Monoclinic Ti2CrMoC3 from first principles

This crystal was derived from Ti2WMoC3 (Cm) by replacing W by Cr.

How was it computed?
The geometry is from r2SCAN (VASP, 520 eV cutoff) under symmetry constraints. Single-point runs followed with RPA@r2SCAN (VASP). Values from PBEsol (GPAW) follow a separate relaxation.

Computing times, on virtual CPUs of a shared Intel Xeon server
Method | k-points | One run
r2SCAN (VASP) | 14×14×8 | not given
PBEsol (GPAW) | 14×14×8 | 4.6 min on 8 CPUs
RPA@r2SCAN (VASP) | n/a | not given
One run is the wall time to compute the 7-atom cell from scratch, at fixed geometry with those k-points, plus any analysis of its bands, orbitals and charges, which differs between methods. The RPA's time for a cell covers about twenty starts of its program, on the primitive cell and several k-meshes, which count as one run.

The properties listed below are for a state with no moment on Cr. The formation energy's elemental references include diamond-cubic C. The RPA's numerical error is about 5 meV per atom in a crystal with a clear gap and 15 in one without, or at times three times that, so it doesn't resolve smaller differences. Its formation energies count from magnetic elements whose own energies can be 0.1 to 0.2 eV per atom off. The density of states is a broadened average over interpolated bands, and can be 20% or more from the value at the Fermi level itself.

Where are the atoms?
The crystal is monoclinic (Cm). Its primitive cell in extended XYZ format, in Å:
7
Lattice="5.0145 -1.512 -0.1035 5.0145 1.512 -0.1035 -1.1194 0 5.0678" pbc="T T T"
C 5.225 0 4.276
C 3.638 0 0.625
C 0.814 0 1.862
Ti 8.872 0 4.841
Ti 7.262 0 1.145
Mo 1.524 0 3.833
Cr 4.671 0 2.299

What does the calculation predict?
Property | Method and value
Formation energy (eV/atom) | r2SCAN gives −0.583, RPA@r2SCAN gives −0.544
Volume per atom (Å³) | r2SCAN gives 10.93, PBEsol gives 10.66
Density of states at E_F (states/eV per atom) | r2SCAN gives 0.51, PBEsol gives 0.50

It has no band gap in r2SCAN, and the states at the Fermi level are mainly Cr d, Ti d and Mo d.

What is known of its stability?
At 0 K, the machine-learned potential MACE-MPA-0 finds no imaginary vibration in a supercell of 56 atoms.